Relaxed structures: Ba2IrO4

In Ba2IrO4, one Ba atom in 10 was replaced by Rb or Lu. All runs used one cell of 35 atoms, in which the atoms and the lattice relaxed.

Rb substituting for Ba in Ba2IrO4 (I4/mmm), 1 in 10, relaxed in r2SCAN:
{"group": "I4", "cell": {"a": 8.931, "c": 13.435}, "sites": [["Ba", "2a", 0, 0, 0.5567], ["Ba", "8c", 0.0988, 0.7024, 0.0532], ["Ba", "8c", 0.1037, 0.6995, 0.3461], ["Ir", "2a", 0, 0, 0.2031], ["Ir", "8c", 0.0991, 0.7006, 0.701], ["O", "2a", 0, 0, 0.0539], ["O", "2a", 0, 0, 0.3562], ["O", "4b", 0, 0.5, 0.1956], ["O", "8c", 0.0918, 0.2047, 0.2011], ["O", "8c", 0.1004, 0.7014, 0.5472], ["O", "8c", 0.1007, 0.691, 0.8523], ["O", "8c", 0.1047, 0.208, 0.6966], ["Rb", "2a", 0, 0, 0.8489]]}

Rb substituting for Ba in Ba2IrO4 (I4/mmm), 1 in 10, relaxed in PBEsol:
{"group": "I4", "cell": {"a": 8.867, "c": 13.295}, "sites": [["Ba", "2a", 0, 0, 0.5562], ["Ba", "8c", 0.0992, 0.7024, 0.0529], ["Ba", "8c", 0.1044, 0.6994, 0.3467], ["Ir", "2a", 0, 0, 0.2035], ["Ir", "8c", 0.0993, 0.7007, 0.7011], ["O", "2a", 0, 0, 0.0534], ["O", "2a", 0, 0, 0.3575], ["O", "4b", 0, 0.5, 0.1948], ["O", "8c", 0.0844, 0.2083, 0.2019], ["O", "8c", 0.1005, 0.6912, 0.8534], ["O", "8c", 0.1008, 0.7014, 0.5463], ["O", "8c", 0.1055, 0.2094, 0.6954], ["Rb", "2a", 0, 0, 0.849]]}

Rb substituting for Ba in Ba2IrO4 (I4/mmm), 1 in 10, relaxed in r2SCAN+D3(BJ):
{"group": "I4", "cell": {"a": 8.905, "c": 13.373}, "sites": [["Ba", "2a", 0, 0, 0.1564], ["Ba", "8c", 0.0987, 0.7025, 0.6528], ["Ba", "8c", 0.1037, 0.6995, 0.9465], ["Ir", "2a", 0, 0, 0.8031], ["Ir", "8c", 0.0991, 0.7006, 0.301], ["O", "2a", 0, 0, 0.6533], ["O", "2a", 0, 0, 0.9567], ["O", "4b", 0, 0.5, 0.2957], ["O", "8c", 0.093, 0.204, 0.8011], ["O", "8c", 0.1004, 0.7013, 0.1467], ["O", "8c", 0.1007, 0.6912, 0.4529], ["O", "8c", 0.1045, 0.2078, 0.2966], ["Rb", "2a", 0, 0, 0.449]]}

Rb substituting for Ba in Ba2IrO4 (I4/mmm), 1 in 10, relaxed in HSE06:
{"group": "I4", "cell": {"a": 8.883, "c": 13.429}, "sites": [["Ba", "2a", 0, 0, 0.556], ["Ba", "8c", 0.098, 0.7019, 0.0539], ["Ba", "8c", 0.1036, 0.699, 0.3455], ["Ir", "2a", 0, 0, 0.2035], ["Ir", "8c", 0.0994, 0.7012, 0.7008], ["O", "2a", 0, 0, 0.0553], ["O", "2a", 0, 0, 0.3552], ["O", "4b", 0, 0.5, 0.198], ["O", "8c", 0.0949, 0.2035, 0.2009], ["O", "8c", 0.1004, 0.7011, 0.548], ["O", "8c", 0.101, 0.691, 0.8513], ["O", "8c", 0.1033, 0.2069, 0.6958], ["Rb", "2a", 0, 0, 0.8494]]}

Lu substituting for Ba in Ba2IrO4 (I4/mmm), 1 in 10, relaxed in r2SCAN:
{"group": "I4", "cell": {"a": 8.941, "c": 13.145}, "sites": [["Ba", "2a", 0, 0, 0.1541], ["Ba", "8c", 0.0992, 0.701, 0.6524], ["Ba", "8c", 0.102, 0.6991, 0.9443], ["Ir", "2a", 0, 0, 0.7935], ["Ir", "8c", 0.0992, 0.7034, 0.3007], ["Lu", "2a", 0, 0, 0.4364], ["O", "2a", 0, 0, 0.6169], ["O", "2a", 0, 0, 0.947], ["O", "4b", 0, 0.5, 0.3007], ["O", "8c", 0.0889, 0.179, 0.3192], ["O", "8c", 0.0968, 0.7127, 0.4574], ["O", "8c", 0.0972, 0.7059, 0.144], ["O", "8c", 0.1007, 0.1994, 0.7947]]}

Lu substituting for Ba in Ba2IrO4 (I4/mmm), 1 in 10, relaxed in PBEsol:
{"group": "I4", "cell": {"a": 8.874, "c": 13.019}, "sites": [["Ba", "2a", 0, 0, 0.5561], ["Ba", "8c", 0.0999, 0.6996, 0.3443], ["Ba", "8c", 0.1002, 0.6994, 0.0516], ["Ir", "2a", 0, 0, 0.1927], ["Ir", "8c", 0.0996, 0.7037, 0.7012], ["Lu", "2a", 0, 0, 0.8402], ["O", "2a", 0, 0, 0.0177], ["O", "2a", 0, 0, 0.3472], ["O", "4b", 0, 0.5, 0.1938], ["O", "8c", 0.0888, 0.1794, 0.7255], ["O", "8c", 0.097, 0.7094, 0.5432], ["O", "8c", 0.0988, 0.7053, 0.8582], ["O", "8c", 0.1012, 0.1991, 0.1907]]}

Lu substituting for Ba in Ba2IrO4 (I4/mmm), 1 in 10, relaxed in r2SCAN+D3(BJ):
{"group": "I4", "cell": {"a": 8.916, "c": 13.095}, "sites": [["Ba", "2a", 0, 0, 0.5536], ["Ba", "8c", 0.0994, 0.701, 0.0524], ["Ba", "8c", 0.102, 0.6991, 0.3446], ["Ir", "2a", 0, 0, 0.1936], ["Ir", "8c", 0.0991, 0.7033, 0.7005], ["Lu", "2a", 0, 0, 0.8365], ["O", "2a", 0, 0, 0.0179], ["O", "2a", 0, 0, 0.3477], ["O", "4b", 0, 0.5, 0.2011], ["O", "8c", 0.0891, 0.1791, 0.7186], ["O", "8c", 0.0963, 0.714, 0.8576], ["O", "8c", 0.0973, 0.7052, 0.5435], ["O", "8c", 0.1004, 0.1995, 0.195]]}

Lu substituting for Ba in Ba2IrO4 (I4/mmm), 1 in 10, relaxed in HSE06:
{"group": "I4", "cell": {"a": 8.896, "c": 13.12}, "sites": [["Ba", "2a", 0, 0, 0.5535], ["Ba", "8c", 0.0992, 0.7018, 0.0528], ["Ba", "8c", 0.1043, 0.6992, 0.3446], ["Ir", "2a", 0, 0, 0.1943], ["Ir", "8c", 0.099, 0.7024, 0.7006], ["Lu", "2a", 0, 0, 0.834], ["O", "2a", 0, 0, 0.0212], ["O", "2a", 0, 0, 0.3482], ["O", "4b", 0, 0.5, 0.2025], ["O", "8c", 0.0898, 0.1794, 0.7146], ["O", "8c", 0.0953, 0.717, 0.8569], ["O", "8c", 0.0988, 0.1987, 0.197], ["O", "8c", 0.099, 0.7035, 0.5445]]}
